Relaxed structures: MgCdZnO3

In MgCdZnO3, one Zn atom in 4 was replaced by Al, Mn or Fe. All runs used one cell of 24 atoms, in which the atoms and the lattice relaxed.

Al substituting for Zn in MgCdZnO3 (P3m1), 1 in 4, relaxed in PBE (VASP):
{"group": "P3m1", "cell": {"a": 6.243, "c": 7.882}, "sites": [["Al", "1a", 0, 0, 0.6512], ["Cd", "1c", "2/3", "1/3", 0.0053], ["Cd", "3d", 0.1674, 0.3348, 0.0023], ["Mg", "1b", "1/3", "2/3", 0.3453], ["Mg", "3d", 0.3339, 0.1669, 0.3431], ["O", "1a", 0, 0, 0.1943], ["O", "1b", "1/3", "2/3", 0.8017], ["O", "1c", "2/3", "1/3", 0.4974], ["O", "3d", 0.0029, 0.5014, 0.2047], ["O", "3d", 0.1537, 0.3075, 0.5027], ["O", "3d", 0.3039, 0.152, 0.7906], ["Zn", "3d", 0.502, 0.0041, 0.6582]]}

Mn substituting for Zn in MgCdZnO3 (P3m1), 1 in 4, spin-polarized, relaxed in PBE (VASP):
{"group": "P3m1", "cell": {"a": 6.293, "c": 7.839}, "sites": [["Cd", "1c", "2/3", "1/3", 0.0015], ["Cd", "3d", 0.1671, 0.3343, 0.0028], ["Mg", "1b", "1/3", "2/3", 0.3445], ["Mg", "3d", 0.3343, 0.1671, 0.3425], ["Mn", "1a", 0, 0, 0.6556], ["O", "1a", 0, 0, 0.1963], ["O", "1b", "1/3", "2/3", 0.8072], ["O", "1c", "2/3", "1/3", 0.4951], ["O", "3d", 0.0002, 0.5001, 0.197], ["O", "3d", 0.1672, 0.3344, 0.4935], ["O", "3d", 0.3341, 0.1671, 0.8091], ["Zn", "3d", 0.5001, 0.0002, 0.6551]]}

Fe substituting for Zn in MgCdZnO3 (P3m1), 1 in 4, spin-polarized, relaxed in PBE (VASP):
{"group": "P3m1", "cell": {"a": 6.288, "c": 7.824}, "sites": [["Cd", "1c", "2/3", "1/3", 0.0012], ["Cd", "3d", 0.1668, 0.3337, 0.0025], ["Fe", "1a", 0, 0, 0.655], ["Mg", "1b", "1/3", "2/3", 0.3442], ["Mg", "3d", 0.3339, 0.1669, 0.3431], ["O", "1a", 0, 0, 0.1968], ["O", "1b", "1/3", "2/3", 0.8074], ["O", "1c", "2/3", "1/3", 0.4948], ["O", "3d", 0, 0.5, 0.198], ["O", "3d", 0.165, 0.33, 0.4965], ["O", "3d", 0.3302, 0.1651, 0.8047], ["Zn", "3d", 0.5002, 0.0005, 0.6554]]}
